Relaxed structures: MgSe

In MgSe, every Se atom was replaced by S or Te. Each began in the structure of MgSe, and the atoms and the lattice relaxed within its symmetry.

MgSe (R3m), relaxed in LDA (Quantum ESPRESSO):
{"group": "R3m", "cell": {"a": 4.166, "c": 30.334}, "sites": [["Mg", "3a", 0, 0, 0.5557], ["Mg", "3a", 0, 0, 0.7782], ["Mg", "3a", 0, 0, 0], ["Se", "3a", 0, 0, 0.4718], ["Se", "3a", 0, 0, 0.6941], ["Se", "3a", 0, 0, 0.9161]]}

MgSe (R3m), relaxed in r2SCAN-L (VASP):
{"group": "R3m", "cell": {"a": 4.194, "c": 30.64}, "sites": [["Mg", "3a", 0, 0, 0.0002], ["Mg", "3a", 0, 0, 0.222], ["Mg", "3a", 0, 0, 0.4443], ["Se", "3a", 0, 0, 0.0838], ["Se", "3a", 0, 0, 0.3058], ["Se", "3a", 0, 0, 0.528]]}

MgS (R3m), relaxed in LDA (Quantum ESPRESSO):
{"group": "R3m", "cell": {"a": 3.973, "c": 28.8}, "sites": [["Mg", "3a", 0, 0, 0.0001], ["Mg", "3a", 0, 0, 0.5559], ["Mg", "3a", 0, 0, 0.7784], ["S", "3a", 0, 0, 0.4717], ["S", "3a", 0, 0, 0.694], ["S", "3a", 0, 0, 0.9159]]}

MgS (R3m), relaxed in r2SCAN-L (VASP):
{"group": "R3m", "cell": {"a": 3.992, "c": 29.014}, "sites": [["Mg", "3a", 0, 0, 0.5558], ["Mg", "3a", 0, 0, 0.7782], ["Mg", "3a", 0, 0, 0], ["S", "3a", 0, 0, 0.4718], ["S", "3a", 0, 0, 0.694], ["S", "3a", 0, 0, 0.916]]}

MgTe (R3m), relaxed in r2SCAN-L (VASP):
{"group": "R3m", "cell": {"a": 4.548, "c": 33.431}, "sites": [["Mg", "3a", 0, 0, 0.5554], ["Mg", "3a", 0, 0, 0.7777], ["Mg", "3a", 0, 0, 0.9998], ["Te", "3a", 0, 0, 0.472], ["Te", "3a", 0, 0, 0.6944], ["Te", "3a", 0, 0, 0.9165]]}

MgS (R3m), held on the lattice of MgSe, relaxed in r2SCAN (VASP):
{"group": "R3m", "cell": {"a": 4.21, "c": 30.711}, "sites": [["Mg", "3a", 0, 0, 0.5557], ["Mg", "3a", 0, 0, 0.7782], ["Mg", "3a", 0, 0, 0.9999], ["S", "3a", 0, 0, 0.4719], ["S", "3a", 0, 0, 0.6941], ["S", "3a", 0, 0, 0.9161]]}

MgS (R3m), held on the lattice of MgSe, relaxed in PBEsol (VASP):
{"group": "R3m", "cell": {"a": 4.211, "c": 30.642}, "sites": [["Mg", "3a", 0, 0, 0.5558], ["Mg", "3a", 0, 0, 0.7783], ["Mg", "3a", 0, 0, 0.9999], ["S", "3a", 0, 0, 0.4719], ["S", "3a", 0, 0, 0.694], ["S", "3a", 0, 0, 0.9161]]}

MgS (R3m), held on the lattice of MgSe, relaxed in LDA (Quantum ESPRESSO):
{"group": "R3m", "cell": {"a": 4.166, "c": 30.334}, "sites": [["Mg", "3a", 0, 0, 0.5557], ["Mg", "3a", 0, 0, 0.7782], ["Mg", "3a", 0, 0, 0.9999], ["S", "3a", 0, 0, 0.4719], ["S", "3a", 0, 0, 0.694], ["S", "3a", 0, 0, 0.9161]]}

MgS (R3m), held on the lattice of MgSe, relaxed in r2SCAN-L (VASP):
{"group": "R3m", "cell": {"a": 4.19, "c": 30.648}, "sites": [["Mg", "3a", 0, 0, 0.5556], ["Mg", "3a", 0, 0, 0.778], ["Mg", "3a", 0, 0, 0.9999], ["S", "3a", 0, 0, 0.472], ["S", "3a", 0, 0, 0.6942], ["S", "3a", 0, 0, 0.9163]]}

MgS (R3m), held on the lattice of MgSe, relaxed in HSE06 (VASP):
{"group": "R3m", "cell": {"a": 4.216, "c": 30.724}, "sites": [["Mg", "3a", 0, 0, 0.0001], ["Mg", "3a", 0, 0, 0.2218], ["Mg", "3a", 0, 0, 0.4443], ["S", "3a", 0, 0, 0.0839], ["S", "3a", 0, 0, 0.306], ["S", "3a", 0, 0, 0.528]]}
